Relaxed structures: Y2Sc3InN6

One point defect at a time was put into Y2Sc3InN6: Sc vacancy (site 1 of 2); In-on-Y antisite. The perfect cell has 24 atoms. Its lattice was held, and the atoms relaxed.

Y2Sc3InN6 (C2/m), relaxed in r2SCAN (VASP):
{"group": "C2/m", "cell": {"a": 17.084, "b": 3.308, "c": 5.742, "beta": 109.62}, "sites": [["In", "2d", 0, 0.5, 0.5], ["N", "4i", 0.0819, 0.5, 0.9321], ["N", "4i", 0.0834, 0, 0.4046], ["N", "4i", 0.2488, 0, 0.2621], ["Sc", "2a", 0, 0, 0], ["Sc", "4i", 0.1662, 0.5, 0.3331], ["Y", "4i", 0.1642, 0, 0.8285]]}

Y2Sc3InN6 (C2/m), relaxed in PBEsol (VASP):
{"group": "C2/m", "cell": {"a": 16.948, "b": 3.285, "c": 5.702, "beta": 109.62}, "sites": [["In", "2d", 0, 0.5, 0.5], ["N", "4i", 0.082, 0.5, 0.934], ["N", "4i", 0.0839, 0, 0.4038], ["N", "4i", 0.249, 0, 0.2619], ["Sc", "2a", 0, 0, 0], ["Sc", "4i", 0.1661, 0.5, 0.3329], ["Y", "4i", 0.1642, 0, 0.8284]]}

A neutral Sc vacancy (site 1 of 2) in Y2Sc3InN6 (C2/m), 24-atom cell, spin-polarized, relaxed in r2SCAN (VASP):
23
Lattice="0 -6.6161 0 1.9152 3.3081 -5.4132 6.6289 -1.654 5.387" pbc="T T T"
N 2.729 -1.661 -4.074
N 2.876 1.662 -4.149
Y 3.755 -3.32 -2.684
Y 3.75 0.01 -2.689
In 0.99 -4.953 -2.647
N 1.803 -3.202 -1.371
N 1.788 -0.109 -1.372
N 4.734 -1.657 -1.312
N 4.907 1.653 -1.343
Sc 0.048 -6.599 0.022
Sc 0.025 -3.322 -0.009
Sc 5.677 -3.32 -0.029
Sc 2.86 -1.658 0.019
Sc 5.691 0.016 -0.025
N 6.628 -4.973 1.247
N 3.873 -3.17 1.318
N 6.682 -1.641 1.252
N 3.87 -0.135 1.311
Y 4.724 -4.964 2.625
In 7.51 -3.324 2.632
Y 4.852 -1.646 2.723
N 5.701 -6.589 4.145
N 5.672 -3.335 4.133

A neutral Sc vacancy (site 1 of 2) in Y2Sc3InN6 (C2/m), 24-atom cell, spin-polarized, relaxed in PBEsol (VASP) (doubtful):
23
Lattice="0 -6.5693 0 1.9028 3.2847 -5.3753 6.5751 -1.6423 5.3454" pbc="T T T"
N 2.713 -1.647 -4.069
N 2.865 1.651 -4.132
Y 3.734 -3.295 -2.673
Y 3.727 0.011 -2.676
In 0.995 -4.917 -2.612
N 1.792 -3.172 -1.353
N 1.774 -0.113 -1.358
N 4.859 1.645 -1.354
N 4.688 -1.644 -1.297
Sc 0.056 -6.543 0.015
Sc 0.036 -3.304 -0.013
Sc 5.615 -3.307 -0.026
Sc 2.842 -1.643 0.019
Sc 5.636 0.018 -0.023
N 6.565 -4.939 1.22
N 6.623 -1.624 1.217
N 3.85 -3.162 1.319
N 3.844 -0.127 1.321
Y 4.685 -4.931 2.602
In 7.471 -3.299 2.609
Y 4.81 -1.64 2.694
N 5.649 -6.543 4.129
N 5.61 -3.318 4.126

A neutral In-on-Y antisite in Y2Sc3InN6 (C2/m), 24-atom cell, relaxed in r2SCAN (VASP):
24
Lattice="0 -6.6161 0 1.9152 3.3081 -5.4132 6.6289 -1.654 5.387" pbc="T T T"
N 2.879 -1.662 -4.167
N 2.871 1.662 -4.166
Y 3.789 -3.301 -2.714
Y 3.773 -0.006 -2.723
N 4.758 -4.964 -1.284
N 1.891 -3.307 -1.292
N 4.739 -1.651 -1.273
N 1.877 -0.001 -1.293
Sc 2.853 -4.959 -0.005
Sc 5.704 -3.311 0.005
Sc 2.841 -1.658 -0.013
Sc 0.019 -0.001 -0.003
Sc 5.697 0.002 0.001
N 3.791 -3.302 1.247
N 3.798 -0.005 1.248
N 6.639 -4.961 1.317
N 6.659 -1.656 1.253
In 7.586 -6.607 2.678
In 4.729 -4.961 2.696
In 7.584 -3.317 2.678
Y 4.79 -1.655 2.696
N 5.681 -6.612 4.128
N 5.681 -3.314 4.126
Sc 6.615 -4.962 5.345

A neutral In-on-Y antisite in Y2Sc3InN6 (C2/m), 24-atom cell, relaxed in PBEsol (VASP):
24
Lattice="0 -6.5693 0 1.9028 3.2847 -5.3753 6.5751 -1.6423 5.3454" pbc="T T T"
N 2.868 -1.649 -4.146
N 2.855 1.649 -4.144
In 0.954 -4.92 -2.691
Y 3.76 -3.279 -2.697
In 0.954 -1.649 -2.689
Y 3.745 -0.005 -2.705
N 4.723 -4.929 -1.28
N 1.881 -3.285 -1.276
N 4.695 -1.64 -1.262
N 1.868 0 -1.277
Sc 2.827 -4.923 -0.008
Sc 5.661 -3.288 0.003
Sc 2.823 -1.646 -0.011
Sc 0.017 -0.002 -0.004
Sc 5.654 0.002 0
N 3.759 -3.273 1.233
N 6.602 -1.644 1.23
N 3.765 -0.012 1.233
N 6.586 -4.925 1.3
In 4.681 -4.926 2.674
Y 4.752 -1.643 2.674
N 5.632 -6.571 4.108
N 5.634 -3.284 4.107
Sc 6.563 -4.926 5.3
